Relaxed structures: Nb2Ge

One point defect at a time was put into Nb2Ge: Ge vacancy; N interstitial. The perfect cell has 24 atoms. Its lattice was held, and the atoms relaxed.

A neutral Ge vacancy in Nb2Ge (I4/mcm), 24-atom cell, relaxed in r2SCAN:
{"group": "I422", "cell": {"a": 8.755, "c": 10.664}, "sites": [["Ge", "2b", 0, 0, 0.5], ["Ge", "4c", 0, 0.5, 0], ["Ge", "4d", 0, 0.5, 0.25], ["Ge", "4e", 0, 0, 0.2384], ["Nb", "16k", 0.0915, 0.2464, 0.3734], ["Nb", "16k", 0.093, 0.2425, 0.8821]]}

A neutral Ge vacancy in Nb2Ge (I4/mcm), 24-atom cell, relaxed in PBEsol:
{"group": "I422", "cell": {"a": 8.687, "c": 10.597}, "sites": [["Ge", "2b", 0, 0, 0.5], ["Ge", "4c", 0, 0.5, 0], ["Ge", "4d", 0, 0.5, 0.25], ["Ge", "4e", 0, 0, 0.2389], ["Nb", "16k", 0.0921, 0.2471, 0.3735], ["Nb", "16k", 0.0929, 0.2431, 0.8821]]}

A neutral N interstitial in Nb2Ge (I4/mcm), 24-atom cell, relaxed in r2SCAN:
{"group": "I-4m2", "cell": {"a": 8.755, "c": 10.664}, "sites": [["Ge", "8g", 0.2467, 0.2467, 0], ["Ge", "8h", 0.2449, 0.2551, 0.75], ["N", "2c", 0, 0.5, 0.25], ["Nb", "8i", 0, 0.149, 0.1278], ["Nb", "8i", 0, 0.1614, 0.6218], ["Nb", "8i", 0, 0.3291, 0.3744], ["Nb", "8i", 0, 0.3444, 0.8775]]}

A neutral N interstitial in Nb2Ge (I4/mcm), 24-atom cell, relaxed in PBEsol:
{"group": "I-4m2", "cell": {"a": 8.687, "c": 10.597}, "sites": [["Ge", "8g", 0.2467, 0.2467, 0], ["Ge", "8h", 0.2449, 0.2551, 0.75], ["N", "2c", 0, 0.5, 0.25], ["Nb", "8i", 0, 0.1496, 0.1277], ["Nb", "8i", 0, 0.1612, 0.622], ["Nb", "8i", 0, 0.3288, 0.3745], ["Nb", "8i", 0, 0.3447, 0.8776]]}
